Relaxed structures: FeCo3Ni4

Biaxial strain was applied to FeCo3Ni4 in the (100) plane. Positive strain is tensile. Indices refer to the conventional cell of the ordered crystal (Immm). On the tetragonal axes of the simpler crystal in which Fe and Co aren't told apart, (100) is of the type {100}. The atoms and the rest of the lattice relaxed, so that the only stress is the imposed one.

FeCo3Ni4 (Immm), -0.8% biaxial strain in the (100) plane, spin-polarized, relaxed in r2SCAN (VASP):
{"group": "Immm", "cell": {"a": 3.52, "b": 3.529, "c": 13.789}, "sites": [["Co", "2c", 0, 0, 0.5], ["Co", "4j", 0, 0.5, 0.1253], ["Fe", "2a", 0, 0, 0], ["Ni", "4i", 0, 0, 0.2503], ["Ni", "4j", 0, 0.5, 0.3718]]}

FeCo3Ni4 (Immm), -0.8% biaxial strain in the (100) plane, spin-polarized, relaxed in PBEsol (VASP):
{"group": "Immm", "cell": {"a": 3.446, "b": 3.496, "c": 13.801}, "sites": [["Co", "2c", 0, 0, 0.5], ["Co", "4j", 0, 0.5, 0.3744], ["Fe", "2a", 0, 0, 0], ["Ni", "4i", 0, 0, 0.2503], ["Ni", "4j", 0, 0.5, 0.1254]]}

FeCo3Ni4 (Immm), +0.8% biaxial strain in the (100) plane, spin-polarized, relaxed in r2SCAN (VASP):
{"group": "Immm", "cell": {"a": 3.448, "b": 3.586, "c": 14.011}, "sites": [["Co", "2c", 0, 0, 0.5], ["Co", "4j", 0, 0.5, 0.1257], ["Fe", "2a", 0, 0, 0], ["Ni", "4i", 0, 0, 0.2509], ["Ni", "4j", 0, 0.5, 0.372]]}

FeCo3Ni4 (Immm), +0.8% biaxial strain in the (100) plane, spin-polarized, relaxed in PBEsol (VASP):
{"group": "Immm", "cell": {"a": 3.43, "b": 3.502, "c": 14.024}, "sites": [["Co", "2c", 0, 0, 0.5], ["Co", "4j", 0, 0.5, 0.1259], ["Fe", "2a", 0, 0, 0], ["Ni", "4i", 0, 0, 0.2505], ["Ni", "4j", 0, 0.5, 0.3747]]}

FeCo3Ni4 (Immm), +1.6% biaxial strain in the (100) plane, spin-polarized, relaxed in r2SCAN (VASP):
{"group": "Immm", "cell": {"a": 3.412, "b": 3.615, "c": 14.123}, "sites": [["Co", "2c", 0, 0, 0.5], ["Co", "4j", 0, 0.5, 0.1261], ["Fe", "2a", 0, 0, 0], ["Ni", "4i", 0, 0, 0.2512], ["Ni", "4j", 0, 0.5, 0.3722]]}

FeCo3Ni4 (Immm), +1.6% biaxial strain in the (100) plane, spin-polarized, relaxed in PBEsol (VASP):
{"group": "Immm", "cell": {"a": 3.396, "b": 3.53, "c": 14.135}, "sites": [["Co", "2c", 0, 0, 0.5], ["Co", "4j", 0, 0.5, 0.126], ["Fe", "2a", 0, 0, 0], ["Ni", "4i", 0, 0, 0.2505], ["Ni", "4j", 0, 0.5, 0.3748]]}

FeCo3Ni4 (Immm), +1.6% biaxial strain in the (100) plane, other dimensions held, spin-polarized, relaxed in r2SCAN (VASP):
{"group": "Immm", "cell": {"a": 3.485, "b": 3.615, "c": 14.123}, "sites": [["Co", "2c", 0, 0, 0.5], ["Co", "4j", 0, 0.5, 0.1255], ["Fe", "2a", 0, 0, 0], ["Ni", "4i", 0, 0, 0.2509], ["Ni", "4j", 0, 0.5, 0.3716]]}

FeCo3Ni4 (Immm), +1.6% biaxial strain in the (100) plane, other dimensions held, spin-polarized, relaxed in PBEsol (VASP):
{"group": "Immm", "cell": {"a": 3.463, "b": 3.53, "c": 14.135}, "sites": [["Co", "2c", 0, 0, 0.5], ["Co", "4j", 0, 0.5, 0.1259], ["Fe", "2a", 0, 0, 0], ["Ni", "4i", 0, 0, 0.2505], ["Ni", "4j", 0, 0.5, 0.3747]]}
